Computed properties of Zr2HgGa (P4/mmm)

Zr2HgGa was built from Zr2ZnAl (P4/mmm) by replacing Zn by Hg, then replacing Al by Ga.

VASP relaxed the cell in r2SCAN, with PBE PAW potentials (Ga_d, Zr_sv, Hg), a 450 eV cutoff, Gaussian smearing of 0.1 eV. That geometry also served for the hybrid HSE06 (VASP). A copy was also relaxed with PBEsol (VASP) and the machine-learned potential PET-OMat-S.

Computing times, on virtual CPUs of a shared Intel Xeon server
Method | k-points | One run
r2SCAN (VASP) | 13×13×5 | 2.6 min on 1 CPU
PBEsol (VASP) | 13×13×5 | 70 s on 1 CPU
rSCAN (VASP) | 13×13×5 | 3.2 min on 1 CPU
TM (VASP) | 13×13×5 | 2.2 min on 1 CPU
HSE06 (VASP) | 10×10×4 | 6.3 min on 16 CPUs
PET-OMat-S | n/a | under 1 s on 1 CPU
One run is the wall time to compute the 4-atom cell from scratch, at fixed geometry with those k-points, plus any analysis of its bands, orbitals and charges, which differs between methods. HSE06 (VASP) takes its exact exchange from every second k-point along each axis.

The Fermi velocity is from interpolated bands, which at times puts it 10 to 20% too low. HSE06 tends to make a metal's bands too wide and its moments too large, so a GGA is often nearer to measurement. The density of states is a broadened average over interpolated bands, and can be 20% or more from the value at the Fermi level itself. The k-mesh alone can make changes of about 3% in the density of states, so its trend here is hardly resolved.

Tetragonal, P4/mmm (No. 123), with a = 3.064 Å, c = 8.450 Å
Ga 1d (1/2, 1/2, 1/2)
Hg 1c (1/2, 1/2, 0)
Zr 2g (0, 0, 0.269)

Property | r2SCAN | HSE06 | PBEsol | PET-OMat-S
Formation energy (eV/atom) | −0.433 | n/a | −0.469 | −0.370
Volume per atom (Å³) | 19.83 | n/a | 19.25 | 20.14
Bulk modulus (GPa) | n/a | n/a | n/a | 101
Density of states at E_F (states/eV per atom) | 0.70 | 0.47 | 0.73 | n/a
Mean Fermi velocity (10⁵ m/s) | 4.3 | 6.4 | 4.1 | n/a

It has no band gap in r2SCAN, and the states at the Fermi level are mainly Zr d. It has none in HSE06 either.

At 0 K, PET-OMat-S finds no imaginary vibration in a supercell of 64 atoms.